Relaxed structures: BaAuZnIn

In BaAuZnIn, one In atom in 8 was replaced by Ge, Cd or Hg. All runs used one cell of 32 atoms, in which the atoms and the lattice relaxed.

BaAuZnIn (R3m), relaxed in PBEsol:
{"group": "R3m", "cell": {"a": 4.548, "c": 17.993}, "sites": [["Au", "3a", 0, 0, 0.7999], ["Ba", "3a", 0, 0, 0.9999], ["In", "3a", 0, 0, 0.1992], ["Zn", "3a", 0, 0, 0.4668]]}

BaAuZnIn (R3m), relaxed in HSE06:
{"group": "R3m", "cell": {"a": 4.637, "c": 18.288}, "sites": [["Au", "3a", 0, 0, 0.1982], ["Ba", "3a", 0, 0, 0.0013], ["In", "3a", 0, 0, 0.8032], ["Zn", "3a", 0, 0, 0.5315]]}

BaAuZnIn (R3m), relaxed in HSE03:
{"group": "R3m", "cell": {"a": 4.636, "c": 18.338}, "sites": [["Au", "3a", 0, 0, 0.8014], ["Ba", "3a", 0, 0, 0.9989], ["In", "3a", 0, 0, 0.1973], ["Zn", "3a", 0, 0, 0.4681]]}

Ge substituting for In in BaAuZnIn (R3m), 1 in 8, relaxed in r2SCAN:
{"group": "R3m", "cell": {"a": 9.144, "c": 36.454}, "sites": [["Au", "3a", 0, 0, 0.4014], ["Au", "3a", 0, 0, 0.899], ["Au", "9b", 0.0007, 0.5004, 0.3991], ["Au", "9b", 0.1669, 0.3338, 0.2328], ["Ba", "3a", 0, 0, 0.0026], ["Ba", "3a", 0, 0, 0.5003], ["Ba", "9b", 0.001, 0.5005, 0.9998], ["Ba", "9b", 0.1718, 0.3436, 0.8308], ["Ge", "3a", 0, 0, 0.1003], ["In", "3a", 0, 0, 0.5991], ["In", "9b", 0.0012, 0.5006, 0.0994], ["In", "9b", 0.0029, 0.5014, 0.5981], ["Zn", "3a", 0, 0, 0.2358], ["Zn", "3a", 0, 0, 0.7345], ["Zn", "9b", 0.0096, 0.5048, 0.7371], ["Zn", "9b", 0.167, 0.3339, 0.5664]]}

Ge substituting for In in BaAuZnIn (R3m), 1 in 8, relaxed in PBEsol:
{"group": "R3m", "cell": {"a": 9.072, "c": 35.741}, "sites": [["Au", "3a", 0, 0, 0.4009], ["Au", "3a", 0, 0, 0.899], ["Au", "9b", 0.1669, 0.3339, 0.2331], ["Au", "9b", 0.1674, 0.3349, 0.7335], ["Ba", "3a", 0, 0, 0.0024], ["Ba", "3a", 0, 0, 0.5003], ["Ba", "9b", 0.0019, 0.501, 0.9999], ["Ba", "9b", 0.1727, 0.3453, 0.8313], ["Ge", "3a", 0, 0, 0.0995], ["In", "3a", 0, 0, 0.5997], ["In", "9b", 0.0035, 0.5018, 0.5989], ["In", "9b", 0.167, 0.3339, 0.4335], ["Zn", "3a", 0, 0, 0.2357], ["Zn", "3a", 0, 0, 0.7319], ["Zn", "9b", 0.0053, 0.5027, 0.736], ["Zn", "9b", 0.167, 0.3341, 0.5652]]}

Ge substituting for In in BaAuZnIn (R3m), 1 in 8, relaxed in HSE06:
{"group": "R3m", "cell": {"a": 9.233, "c": 36.473}, "sites": [["Au", "3a", 0, 0, 0.0998], ["Au", "3a", 0, 0, 0.5964], ["Au", "9b", 0.0005, 0.5003, 0.6001], ["Au", "9b", 0.0007, 0.5003, 0.0995], ["Ba", "3a", 0, 0, 0.5], ["Ba", "3a", 0, 0, 0.997], ["Ba", "9b", 0.0112, 0.5056, 0.5032], ["Ba", "9b", 0.167, 0.334, 0.3338], ["Ge", "3a", 0, 0, 0.8995], ["In", "3a", 0, 0, 0.4013], ["In", "9b", 0.1668, 0.3335, 0.2344], ["In", "9b", 0.1681, 0.3362, 0.7359], ["Zn", "3a", 0, 0, 0.266], ["Zn", "3a", 0, 0, 0.7642], ["Zn", "9b", 0.0002, 0.5001, 0.7672], ["Zn", "9b", 0.1713, 0.3425, 0.5967]]}

Ge substituting for In in BaAuZnIn (R3m), 1 in 8, relaxed in HSE03:
{"group": "R3m", "cell": {"a": 9.237, "c": 36.503}, "sites": [["Au", "3a", 0, 0, 0.1], ["Au", "3a", 0, 0, 0.5972], ["Au", "9b", 0.0005, 0.5002, 0.5999], ["Au", "9b", 0.0006, 0.5003, 0.0997], ["Ba", "3a", 0, 0, 0.4999], ["Ba", "3a", 0, 0, 0.9973], ["Ba", "9b", 0.0111, 0.5056, 0.5029], ["Ba", "9b", 0.1671, 0.3343, 0.3339], ["Ge", "3a", 0, 0, 0.8998], ["In", "3a", 0, 0, 0.4011], ["In", "9b", 0.1668, 0.3335, 0.2342], ["In", "9b", 0.1683, 0.3366, 0.7356], ["Zn", "3a", 0, 0, 0.2668], ["Zn", "3a", 0, 0, 0.7641], ["Zn", "9b", 0.0004, 0.5002, 0.7674], ["Zn", "9b", 0.171, 0.3419, 0.5967]]}

Cd substituting for In in BaAuZnIn (R3m), 1 in 8, relaxed in r2SCAN:
{"group": "R3m", "cell": {"a": 9.183, "c": 36.514}, "sites": [["Au", "3a", 0, 0, 0.1001], ["Au", "3a", 0, 0, 0.5995], ["Au", "9b", 0.1668, 0.3335, 0.4341], ["Au", "9b", 0.167, 0.334, 0.9339], ["Ba", "3a", 0, 0, 0.5], ["Ba", "3a", 0, 0, 0.9998], ["Ba", "9b", 0, 0.5, 0.5007], ["Ba", "9b", 0.1668, 0.3335, 0.3332], ["Cd", "3a", 0, 0, 0.9035], ["In", "3a", 0, 0, 0.4006], ["In", "9b", 0.0003, 0.5002, 0.4011], ["In", "9b", 0.1669, 0.3337, 0.2344], ["Zn", "3a", 0, 0, 0.2633], ["Zn", "3a", 0, 0, 0.7658], ["Zn", "9b", 0.1669, 0.3337, 0.0989], ["Zn", "9b", 0.1671, 0.3342, 0.5985]]}

Cd substituting for In in BaAuZnIn (R3m), 1 in 8, relaxed in PBEsol:
{"group": "R3m", "cell": {"a": 9.111, "c": 35.804}, "sites": [["Au", "3a", 0, 0, 0.1], ["Au", "3a", 0, 0, 0.5994], ["Au", "9b", 0.1667, 0.3335, 0.4339], ["Au", "9b", 0.1671, 0.3342, 0.9337], ["Ba", "3a", 0, 0, 0.4999], ["Ba", "3a", 0, 0, 0.9996], ["Ba", "9b", 0.0006, 0.5003, 0.5006], ["Ba", "9b", 0.1668, 0.3335, 0.333], ["Cd", "3a", 0, 0, 0.9032], ["In", "3a", 0, 0, 0.4002], ["In", "9b", 0.0002, 0.5001, 0.4005], ["In", "9b", 0.1668, 0.3336, 0.2338], ["Zn", "3a", 0, 0, 0.2646], ["Zn", "3a", 0, 0, 0.7665], ["Zn", "9b", 0.1668, 0.3335, 0.1], ["Zn", "9b", 0.1673, 0.3345, 0.5991]]}

Cd substituting for In in BaAuZnIn (R3m), 1 in 8, relaxed in HSE06:
{"group": "R3m", "cell": {"a": 9.291, "c": 36.409}, "sites": [["Au", "3a", 0, 0, 0.4016], ["Au", "3a", 0, 0, 0.9012], ["Au", "9b", 0.0002, 0.5001, 0.9004], ["Au", "9b", 0.001, 0.5005, 0.4003], ["Ba", "3a", 0, 0, 0.4995], ["Ba", "3a", 0, 0, 0.9997], ["Ba", "9b", 0.0002, 0.5001, 0.9997], ["Ba", "9b", 0.0011, 0.5006, 0.4989], ["Cd", "3a", 0, 0, 0.0958], ["In", "3a", 0, 0, 0.5987], ["In", "9b", 0.0006, 0.5003, 0.0983], ["In", "9b", 0.167, 0.3341, 0.9316], ["Zn", "3a", 0, 0, 0.2336], ["Zn", "3a", 0, 0, 0.7368], ["Zn", "9b", 0.0004, 0.5002, 0.2346], ["Zn", "9b", 0.0007, 0.5004, 0.7349]]}

Cd substituting for In in BaAuZnIn (R3m), 1 in 8, relaxed in HSE03:
{"group": "R3m", "cell": {"a": 9.288, "c": 36.506}, "sites": [["Au", "3a", 0, 0, 0.4015], ["Au", "3a", 0, 0, 0.901], ["Au", "9b", 0.0002, 0.5001, 0.9002], ["Au", "9b", 0.001, 0.5005, 0.4003], ["Ba", "3a", 0, 0, 0.4996], ["Ba", "3a", 0, 0, 0.9999], ["Ba", "9b", 0.0001, 0.5, 0.9998], ["Ba", "9b", 0.001, 0.5005, 0.499], ["Cd", "3a", 0, 0, 0.096], ["In", "3a", 0, 0, 0.599], ["In", "9b", 0.0005, 0.5003, 0.0986], ["In", "9b", 0.167, 0.334, 0.9319], ["Zn", "3a", 0, 0, 0.2333], ["Zn", "3a", 0, 0, 0.7364], ["Zn", "9b", 0.0004, 0.5002, 0.2342], ["Zn", "9b", 0.0008, 0.5004, 0.7347]]}

Hg substituting for In in BaAuZnIn (R3m), 1 in 8, relaxed in r2SCAN:
{"group": "R3m", "cell": {"a": 9.188, "c": 36.416}, "sites": [["Au", "3a", 0, 0, 0.4004], ["Au", "3a", 0, 0, 0.8997], ["Au", "9b", 0.0003, 0.5001, 0.8992], ["Au", "9b", 0.0025, 0.5012, 0.3987], ["Ba", "3a", 0, 0, 0.0018], ["Ba", "3a", 0, 0, 0.4997], ["Ba", "9b", 0.0004, 0.5002, 0.9999], ["Ba", "9b", 0.1677, 0.3354, 0.8322], ["Hg", "3a", 0, 0, 0.1013], ["In", "3a", 0, 0, 0.5991], ["In", "9b", 0.0004, 0.5002, 0.0986], ["In", "9b", 0.0013, 0.5006, 0.5989], ["Zn", "3a", 0, 0, 0.2349], ["Zn", "3a", 0, 0, 0.7368], ["Zn", "9b", 0.0003, 0.5001, 0.234], ["Zn", "9b", 0.0023, 0.5012, 0.735]]}

Hg substituting for In in BaAuZnIn (R3m), 1 in 8, relaxed in PBEsol:
{"group": "R3m", "cell": {"a": 9.114, "c": 35.71}, "sites": [["Au", "3a", 0, 0, 0.0993], ["Au", "3a", 0, 0, 0.6003], ["Au", "9b", 0.1668, 0.3336, 0.9339], ["Au", "9b", 0.168, 0.336, 0.4344], ["Ba", "3a", 0, 0, 0.0002], ["Ba", "3a", 0, 0, 0.4981], ["Ba", "9b", 0.0032, 0.5016, 0.0011], ["Ba", "9b", 0.1669, 0.3338, 0.8332], ["Hg", "3a", 0, 0, 0.3993], ["In", "3a", 0, 0, 0.9004], ["In", "9b", 0, 0.5, 0.4006], ["In", "9b", 0.1674, 0.3349, 0.2339], ["Zn", "3a", 0, 0, 0.2657], ["Zn", "3a", 0, 0, 0.7647], ["Zn", "9b", 0.1667, 0.3335, 0.6004], ["Zn", "9b", 0.1678, 0.3356, 0.0987]]}

Hg substituting for In in BaAuZnIn (R3m), 1 in 8, relaxed in HSE06:
{"group": "R3m", "cell": {"a": 9.297, "c": 36.283}, "sites": [["Au", "3a", 0, 0, 0.4012], ["Au", "3a", 0, 0, 0.9018], ["Au", "9b", 0.0002, 0.5001, 0.4003], ["Au", "9b", 0.003, 0.5015, 0.8997], ["Ba", "3a", 0, 0, 0.5013], ["Ba", "3a", 0, 0, 0.9994], ["Ba", "9b", 0.0006, 0.5003, 0.4994], ["Ba", "9b", 0.1674, 0.3347, 0.3317], ["Hg", "3a", 0, 0, 0.5997], ["In", "3a", 0, 0, 0.0986], ["In", "9b", 0.0004, 0.5002, 0.5981], ["In", "9b", 0.0008, 0.5004, 0.0982], ["Zn", "3a", 0, 0, 0.2366], ["Zn", "3a", 0, 0, 0.7343], ["Zn", "9b", 0.0002, 0.5001, 0.7342], ["Zn", "9b", 0.002, 0.501, 0.2352]]}

Hg substituting for In in BaAuZnIn (R3m), 1 in 8, relaxed in HSE03:
{"group": "R3m", "cell": {"a": 9.294, "c": 36.393}, "sites": [["Au", "3a", 0, 0, 0.4016], ["Au", "3a", 0, 0, 0.9008], ["Au", "9b", 0.0003, 0.5001, 0.9001], ["Au", "9b", 0.003, 0.5015, 0.3996], ["Ba", "3a", 0, 0, 0.0015], ["Ba", "3a", 0, 0, 0.4994], ["Ba", "9b", 0.0002, 0.5001, 0.9996], ["Ba", "9b", 0.1674, 0.3349, 0.8319], ["Hg", "3a", 0, 0, 0.1], ["In", "3a", 0, 0, 0.5988], ["In", "9b", 0.0004, 0.5002, 0.0983], ["In", "9b", 0.001, 0.5005, 0.5985], ["Zn", "3a", 0, 0, 0.2342], ["Zn", "3a", 0, 0, 0.7364], ["Zn", "9b", 0.0004, 0.5002, 0.2338], ["Zn", "9b", 0.0021, 0.5011, 0.735]]}
